Computed properties of Ti2OF5 (Imm2)

The starting structure is a calculated one, made by putting other elements into a structure from the Materials Project or the Crystallography Open Database and relaxing it with the learned potential PET-OMat.

Method
We optimised the atoms and lattice with plane-wave r2SCAN in VASP, keeping the symmetry. For comparison we relaxed it with PBEsol (GPAW) and the machine-learned potential SevenNet-l3i5.

Computing times, on virtual CPUs of a shared Intel Xeon server
Method | k-points | One run
r2SCAN (VASP) | 10×10×10 | not given
PBEsol (GPAW) | 10×10×10 | 5.6 min on 8 CPUs
LAK (VASP) | 10×10×10 | not given
SevenNet-l3i5 | n/a | under 1 s on 1 CPU
One run is the wall time to compute the 8-atom cell from scratch, at fixed geometry with those k-points, plus any analysis of its bands, orbitals and charges, which differs between methods.

The relaxed crystal lies within 0.1 Å of the higher symmetry I4/mmm. In a test of crystals so near a higher symmetry, about one in twenty had stopped over 1 meV per atom short of its minimum. r2SCAN tends to overstate a metal's moments. r2SCAN often misses the gap of magnetic compounds like this one. Optical values are for the mean permittivity over polarisations, from direct transitions, broadened by 0.1 eV or more, and lack excitons, local fields and phonons. They have a k-mesh of their own (14×14×14), which can leave them a few per cent off. Free electrons have Gaussian fillings of 0.2 eV here, and an assumed damping of 0.1 eV. In tests on transparent crystals, the index at 589 nm was typically 11% too high in PBEsol and 6% too high in r2SCAN. In tests on known metals, the reflectance of orange or red light was typically 5 points off, but up to 30 in coloured ones such as copper and gold. Where d or f shells are partly filled, semilocal DFT can put their empty levels several eV too low, or make an insulator a metal, and the spectrum is then far off. In tests on known crystals, the index and extinction at 193 nm were typically 0.1 off, and at times 0.6. Bulk Ti2OF5 was computed with parallel spins. At its relaxed geometry under PBEsol, one antiparallel start ends within 15 meV per magnetic atom, so the true order is left open.

Structure
The crystal is orthorhombic (Imm2). Its primitive cell in extended XYZ format, in Å:
8
Lattice="-2.7589 3.8008 2.7587 2.7589 -3.8008 2.7587 2.7589 3.8008 -2.7587" pbc="T T T"
O 0 0 5.501
F 0 3.801 0.023
F 1.379 -1.885 1.383
F 1.38 5.686 -1.376
F 1.38 1.916 -1.376
F 1.379 1.885 1.383
Ti 0 5.806 0.002
Ti 0 1.796 0.002

Stability
At 0 K, SevenNet-l3i5 finds no imaginary vibration in a supercell of 64 atoms.

Properties
Property | r2SCAN | PBEsol | SevenNet-l3i5
Formation energy (eV/atom) | −3.626 | −3.327 | −3.392
Spin moment per atom (μB) | 0.12 | 0.12 | n/a
Volume per atom (Å³) | 14.46 | 14.24 | 14.89
Reflectance at 589 nm (%) | 2.1 | 2.1 | n/a
Refractive index at 589 nm | 1.25 | 1.27 | n/a
Extinction coefficient at 193 nm | 0.42 | 0.60 | n/a

It has no band gap in r2SCAN, and the states at the Fermi level are mainly Ti d. In VASP, PBEsol gives an extinction coefficient at 193 nm of 0.68 (while in GPAW it gives 0.60).